Magnetic moments of Co5SbO8 (R-3m)

The starting structure is Materials Project mp-33332.

VASP relaxed the atoms and the lattice in PBE+U, with PBE PAW potentials (O, Co, Sb), a 520 eV cutoff, Gaussian smearing of 0.05 eV, U = 3.32 eV on Co d and 5×5×5 k-points along the computed cell's own vectors. r2SCAN was run once at that geometry, with no U, from the same starting spins. The spins are collinear and spin–orbit coupling is left out, so no moment has an orbital part. An atom's moment is the part within a sphere round it, so the atoms' moments needn't add up to the cell's. In a test, such moments on V to Ni lay typically 0.2 to 0.4 μB from measured ordered moments. In a test, a search of spin orders like the one below ended with antiparallel spins for three in four known antiferromagnets, and with parallel ones for seven in eight ferromagnets.

Computing times, on virtual CPUs of a shared Intel Xeon server
Method | k-points | Work | Runs | Total CPU time
PBE+U (VASP) | 5×5×5 | 1 cell of 14 atoms, relaxed | 33 | 31 h
r2SCAN (VASP) | 5×5×5 | 1 cell of 14 atoms, fixed geometry | 1 | 24 min
A total includes any relaxation, mostly from another method's geometry, and further runs for band edges, spin states, other properties or references, whose cells and meshes can differ.

A machine-learned potential finds that the relaxed structure, once disturbed, distorts and gains about 15 meV per atom or more. In a metal, r2SCAN tends to overstate moments. The PBE+U formation energy is against the pure elements, each relaxed by the same method but with no U on Co. It includes the fitted corrections of Wang et al. (2021) that the Materials Project uses: −0.687 eV for each O and −1.638 eV for each Co. In a test on known compounds, such values lay typically 0.05 eV per atom from measured enthalpies, and over 0.18 in one case of ten. It doesn't show whether the crystal is stable against other compounds.

The crystal is trigonal (R-3m). Its 14-atom cell in extended XYZ format, in Å:
14
Lattice="2.9923 1.7276 5.0729 -2.9923 1.7276 5.0729 0 -3.4552 5.0729" pbc="T T T"
O 0 1.852 8.915
O -1.603 -0.926 8.915
O 1.603 -0.926 8.915
O 0 0 11.634
O 0 0 3.585
O 1.603 0.926 6.303
O -1.603 0.926 6.303
O 0 -1.852 6.303
Co 0 0 9.673
Co 0 -1.728 2.536
Co -1.496 0.864 2.536
Co 1.496 0.864 2.536
Co 0 0 5.546
Sb 0 0 0

Spin moments in μB, in the same order of atoms:
PBE+U: 0.00 0.00 0.00 −0.06 −0.06 0.00 0.00 0.00 −2.70 2.55 2.55 2.55 −2.70 −0.02
r2SCAN: 0.00 0.00 0.00 0.01 0.01 0.00 0.00 0.00 −2.68 2.52 2.52 2.52 −2.68 −0.02

Net spin moment of the 14-atom cell: PBE+U gives 2.00 μB, r2SCAN gives 2.12 μB
Formation energy: PBE+U gives −1.506 eV/atom
Volume: PBE+U gives 11.24 Å³ per atom

In PBE+U the state given has antiparallel spins that don't cancel, and no gap or one of under 0.1 eV. Its spins started with sizes of 4 μB on Co. The crystal was first relaxed from a start with parallel spins, and two other patterns of signs were then tried at that geometry. The lower lay 55 meV per atom of Co below the first state, so it was relaxed in its turn and is the one given. The first had parallel spins, with a net moment of 14.00 μB for this cell. An order that wasn't tried may lie lower. The relaxation kept the symmetry of the atoms and their starting spins. Any distortions of under 0.02 Å were then averaged out.